Magnetic moments of Zr2Mn3Ga (P63/mmc)

The starting structure is that of Zr2Fe3Ga (P63/mmc), with Fe replaced by Mn.

Method
VASP relaxed the atoms and the lattice in PBE, with PBE PAW potentials (Mn_pv, Ga_d, Zr_sv), a 520 eV cutoff, Gaussian smearing of 0.1 eV and 6×6×3 k-points along the computed cell's own vectors. The spins are collinear and spin–orbit coupling is left out, so no moment has an orbital part. An atom's moment is the part within a sphere round it, so the atoms' moments needn't add up to the cell's.

Computing times, on virtual CPUs of a shared Intel Xeon server
Method | k-points | Work | Runs | Total CPU time
PBE (VASP) | 6×6×3 | 1 cell of 12 atoms, relaxed | 6 | 7.4 h
A total includes any relaxation, mostly from another method's geometry, and further runs for band edges, spin states, other properties or references, whose cells and meshes can differ.

The PBE formation energy is against the pure elements, each relaxed by the same method, and has no fitted corrections. In a test on known compounds, such values lay typically 0.05 eV per atom from measured enthalpies, and over 0.18 in one case of ten. It doesn't show whether the crystal is stable against other compounds.

Structure
The crystal is hexagonal (P63/mmc). Its 12-atom cell in fractional coordinates:
a, b, c = 4.978, 4.978, 8.31 Å; α, β, γ = 90°, 90°, 120°
Mn 0.8228 0.1772 0.25
Mn 0.8228 0.6456 0.25
Mn 0.3544 0.1772 0.25
Mn 0.1772 0.8228 0.75
Mn 0.1772 0.3544 0.75
Mn 0.6456 0.8228 0.75
Ga 0 0 0.5
Ga 0 0 0
Zr 0.3333 0.6667 0.4318
Zr 0.6667 0.3333 0.5682
Zr 0.6667 0.3333 0.9318
Zr 0.3333 0.6667 0.0682

Spin moments in μB, in the same order of atoms:
PBE: 0.00 0.00 0.00 0.00 0.00 0.00 0.00 0.00 0.00 0.00 0.00 0.00

Results
Net spin moment of the 12-atom cell: PBE gives 0.00 μB
Formation energy: PBE gives −0.292 eV/atom
Volume: PBE gives 14.86 Å³ per atom

In PBE the state given has no atom with a moment of 0.1 μB or more, and no gap or one of under 0.1 eV. Its spins started with sizes of 4 μB on Mn. The crystal was first relaxed from a start with parallel spins, and two other patterns of signs were then tried at that geometry. Both ended with much the same moments as the first. An order that wasn't tried may lie lower. The relaxation kept the symmetry of the atoms and their starting spins. Any distortions of under 0.02 Å were then averaged out.